Relaxed structures: HfMoN2

Biaxial strain was applied to HfMoN2 in the (10-10) plane. Positive strain is tensile. The atoms and the rest of the lattice relaxed, so that the only stress is the imposed one.

HfMoN2 (P-6m2), -0.8% biaxial strain in the (10-10) plane, relaxed in PBEsol (VASP):
{"group": "Amm2", "cell": {"a": 5.72, "b": 2.905, "c": 5.099}, "sites": [["Hf", "2b", 0.5, 0, 0.6662], ["Mo", "2a", 0, 0, 0.6664], ["N", "4c", 0.2327, 0, 0.3337]]}

HfMoN2 (P-6m2), +0.8% biaxial strain in the (10-10) plane, relaxed in PBEsol (VASP):
{"group": "Amm2", "cell": {"a": 5.812, "b": 2.952, "c": 5.045}, "sites": [["Hf", "2b", 0.5, 0, 0.3331], ["Mo", "2a", 0, 0, 0.333], ["N", "4c", 0.231, 0, 0.6669]]}

HfMoN2 (P-6m2), +1.6% biaxial strain in the (10-10) plane, relaxed in PBEsol (VASP):
{"group": "Amm2", "cell": {"a": 5.858, "b": 2.975, "c": 5.019}, "sites": [["Hf", "2b", 0.5, 0, 0.3331], ["Mo", "2a", 0, 0, 0.3327], ["N", "4c", 0.23, 0, 0.6671]]}

HfMoN2 (P-6m2), +1.6% biaxial strain in the (10-10) plane, other dimensions held, relaxed in PBEsol (VASP):
{"group": "Amm2", "cell": {"a": 5.858, "b": 2.975, "c": 5.072}, "sites": [["Hf", "2b", 0.5, 0, 0.3333], ["Mo", "2a", 0, 0, 0.333], ["N", "4c", 0.2301, 0, 0.6669]]}
